Relaxed structures: ZnS

In ZnS, one S atom in 24 (site 6 of 8) was replaced by Si or I. All runs used one cell of 48 atoms, in which the atoms and the lattice relaxed.

Si substituting for S (site 6 of 8) in ZnS (P3m1), 1 in 24, spin-polarized, relaxed in r2SCAN (VASP):
{"group": "P31m", "cell": {"a": 6.584, "c": 25.163}, "sites": [["S", "1a", 0, 0, 0.5325], ["S", "1a", 0, 0, 0.7803], ["S", "2b", "1/3", "2/3", 0.1568], ["S", "2b", "1/3", "2/3", 0.5322], ["S", "2b", "1/3", "2/3", 0.7808], ["S", "3c", 0, 0.3359, 0.0284], ["S", "3c", 0, 0.3365, 0.2847], ["S", "3c", 0, 0.6664, 0.6565], ["S", "3c", 0, 0.6674, 0.9047], ["S", "3c", 0, 0.668, 0.4085], ["Si", "1a", 0, 0, 0.1607], ["Zn", "1a", 0, 0, 0.2527], ["Zn", "1a", 0, 0, 0.625], ["Zn", "1a", 0, 0, 0.8727], ["Zn", "2b", "1/3", "2/3", 0.2525], ["Zn", "2b", "1/3", "2/3", 0.6247], ["Zn", "2b", "1/3", "2/3", 0.8735], ["Zn", "3c", 0, 0.3352, 0.3771], ["Zn", "3c", 0, 0.3414, 0.1207], ["Zn", "3c", 0, 0.6662, 0.7491], ["Zn", "3c", 0, 0.667, 0.501], ["Zn", "3c", 0, 0.6684, 0.997]]}

Si substituting for S (site 6 of 8) in ZnS (P3m1), 1 in 24, spin-polarized, relaxed in PBEsol (VASP) (doubtful):
{"group": "P31m", "cell": {"a": 6.546, "c": 25.036}, "sites": [["S", "1a", 0, 0, 0.2197], ["S", "1a", 0, 0, 0.4675], ["S", "2b", "1/3", "2/3", 0.2193], ["S", "2b", "1/3", "2/3", 0.4679], ["S", "2b", "1/3", "2/3", 0.8438], ["S", "3c", 0, 0.3313, 0.5916], ["S", "3c", 0, 0.3328, 0.0953], ["S", "3c", 0, 0.3336, 0.3436], ["S", "3c", 0, 0.6627, 0.7154], ["S", "3c", 0, 0.6641, 0.9714], ["Si", "1a", 0, 0, 0.8384], ["Zn", "1a", 0, 0, 0.1271], ["Zn", "1a", 0, 0, 0.3749], ["Zn", "1a", 0, 0, 0.7461], ["Zn", "2b", "1/3", "2/3", 0.1266], ["Zn", "2b", "1/3", "2/3", 0.3753], ["Zn", "2b", "1/3", "2/3", 0.7484], ["Zn", "3c", 0, 0.3311, 0.0028], ["Zn", "3c", 0, 0.3328, 0.4991], ["Zn", "3c", 0, 0.3337, 0.251], ["Zn", "3c", 0, 0.6639, 0.6229], ["Zn", "3c", 0, 0.6666, 0.879]]}

I substituting for S (site 6 of 8) in ZnS (P3m1), 1 in 24, relaxed in r2SCAN (VASP):
{"group": "P31m", "cell": {"a": 6.648, "c": 25.25}, "sites": [["I", "1a", 0, 0, 0.1581], ["S", "1a", 0, 0, 0.5328], ["S", "1a", 0, 0, 0.7791], ["S", "2b", "1/3", "2/3", 0.1579], ["S", "2b", "1/3", "2/3", 0.5324], ["S", "2b", "1/3", "2/3", 0.7791], ["S", "3c", 0, 0.335, 0.0266], ["S", "3c", 0, 0.3395, 0.2862], ["S", "3c", 0, 0.6664, 0.6559], ["S", "3c", 0, 0.6671, 0.9025], ["S", "3c", 0, 0.6685, 0.4096], ["Zn", "1a", 0, 0, 0.2698], ["Zn", "1a", 0, 0, 0.6258], ["Zn", "1a", 0, 0, 0.8716], ["Zn", "2b", "1/3", "2/3", 0.2539], ["Zn", "2b", "1/3", "2/3", 0.6252], ["Zn", "2b", "1/3", "2/3", 0.8717], ["Zn", "3c", 0, 0.3369, 0.38], ["Zn", "3c", 0, 0.385, 0.1169], ["Zn", "3c", 0, 0.6665, 0.7487], ["Zn", "3c", 0, 0.6667, 0.9945], ["Zn", "3c", 0, 0.6673, 0.5024]]}

I substituting for S (site 6 of 8) in ZnS (P3m1), 1 in 24, relaxed in PBEsol (VASP):
{"group": "P31m", "cell": {"a": 6.611, "c": 25.102}, "sites": [["I", "1a", 0, 0, 0.158], ["S", "1a", 0, 0, 0.5327], ["S", "1a", 0, 0, 0.779], ["S", "2b", "1/3", "2/3", 0.1579], ["S", "2b", "1/3", "2/3", 0.5325], ["S", "2b", "1/3", "2/3", 0.7792], ["S", "3c", 0, 0.3346, 0.0266], ["S", "3c", 0, 0.3396, 0.286], ["S", "3c", 0, 0.6666, 0.6558], ["S", "3c", 0, 0.6671, 0.9027], ["S", "3c", 0, 0.6682, 0.4096], ["Zn", "1a", 0, 0, 0.269], ["Zn", "1a", 0, 0, 0.6255], ["Zn", "1a", 0, 0, 0.8716], ["Zn", "2b", "1/3", "2/3", 0.2536], ["Zn", "2b", "1/3", "2/3", 0.6254], ["Zn", "2b", "1/3", "2/3", 0.8718], ["Zn", "3c", 0, 0.3362, 0.38], ["Zn", "3c", 0, 0.3836, 0.1169], ["Zn", "3c", 0, 0.6664, 0.9948], ["Zn", "3c", 0, 0.6665, 0.7486], ["Zn", "3c", 0, 0.6669, 0.5026]]}
